Magnetic moments of Co3Nb4O13 (R3m)

The starting structure is that of Pb3Nb4O13 (R3m), with Pb replaced by Co.

VASP relaxed the atoms and the lattice in PBE+U, with PBE PAW potentials (O, Co, Nb_pv), a 520 eV cutoff, Gaussian smearing of 0.05 eV, U = 3.32 eV on Co d and 4×4×4 k-points along the computed cell's own vectors. r2SCAN was run once at that geometry, with no U, from the same starting spins. The spins are collinear and spin–orbit coupling is left out, so no moment has an orbital part. An atom's moment is the part within a sphere round it, so the atoms' moments needn't add up to the cell's. In a test, such moments on V to Ni lay typically 0.2 to 0.4 μB from measured ordered moments. In a test, a search of spin orders like the one below ended with antiparallel spins for three in four known antiferromagnets, and with parallel ones for seven in eight ferromagnets.

Computing times, on virtual CPUs of a shared Intel Xeon server
Method | k-points | Work | Runs | Total CPU time
PBE+U (VASP) | 4×4×4 | 1 cell of 20 atoms, relaxed | 6 | 9.2 h
r2SCAN (VASP) | 4×4×4 | 1 cell of 20 atoms, fixed geometry | 1 | 5.9 h
A total includes any relaxation, mostly from another method's geometry, and further runs for band edges, spin states, other properties or references, whose cells and meshes can differ.

A machine-learned potential finds that the relaxed structure, once disturbed, distorts and gains about 12 meV per atom or more. The PBE+U formation energy is against the pure elements, each relaxed by the same method but with no U on Co. It includes the fitted corrections of Wang et al. (2021) that the Materials Project uses: −0.687 eV for each O and −1.638 eV for each Co. In a test on known compounds, such values lay typically 0.05 eV per atom from measured enthalpies, and over 0.18 in one case of ten. It doesn't show whether the crystal is stable against other compounds.

Property | Method and value
Net spin moment of the 20-atom cell | PBE+U gives 9.00 μB, r2SCAN gives 9.00 μB
Formation energy | PBE+U gives −2.366 eV/atom
Volume | PBE+U gives 15.27 Å³ per atom

In PBE+U the state given has parallel spins, and a gap at the computed k-points. Its spins started with sizes of 4 μB on Co and 0.6 μB on Nb. The crystal was first relaxed from a start with parallel spins, and one other pattern of signs was then tried at that geometry. The first state is the one given. The other had antiparallel spins that don't cancel, with a net moment of 3.00 μB for this cell, and lay 72 meV per atom of Co above it. An order that wasn't tried may lie lower. The relaxation kept the symmetry of the atoms and their starting spins. Any distortions of under 0.02 Å were then averaged out.

The crystal is trigonal (R3m). Its 20-atom cell in JSON:
{"lattice_angstrom": [[3.7125, 2.1434, 6.3962], [-3.7125, 2.1434, 6.3962], [0.0, -4.2868, 6.3962]], "species": ["O", "O", "O", "O", "O", "O", "O", "O", "O", "O", "O", "O", "O", "Co", "Co", "Co", "Nb", "Nb", "Nb", "Nb"], "fractional": [[0.1779, 0.5892, 0.5892], [0.5701, 0.2051, 0.2051], [0.5892, 0.1779, 0.5892], [0.2051, 0.5701, 0.2051], [0.2051, 0.2051, 0.5701], [0.5892, 0.5892, 0.1779], [0.8171, 0.4441, 0.4441], [0.4469, 0.8257, 0.8257], [0.4441, 0.8171, 0.4441], [0.8257, 0.4469, 0.8257], [0.8257, 0.8257, 0.4469], [0.4441, 0.4441, 0.8171], [0.8539, 0.8539, 0.8539], [0.5513, 0.9258, 0.9258], [0.9258, 0.5513, 0.9258], [0.9258, 0.9258, 0.5513], [0.4953, 0.4953, 0.4953], [0.9912, 0.4957, 0.4957], [0.4957, 0.9912, 0.4957], [0.4957, 0.4957, 0.9912]]}

Spin moments in μB, in the same order of atoms:
PBE+U: 0.06 0.00 0.06 0.00 0.00 0.06 0.01 0.04 0.01 0.04 0.04 0.01 0.24 2.67 2.67 2.67 0.08 0.01 0.01 0.01
r2SCAN: 0.08 0.00 0.08 0.00 0.00 0.08 0.01 0.05 0.01 0.05 0.05 0.01 0.33 2.62 2.62 2.62 0.07 0.01 0.01 0.01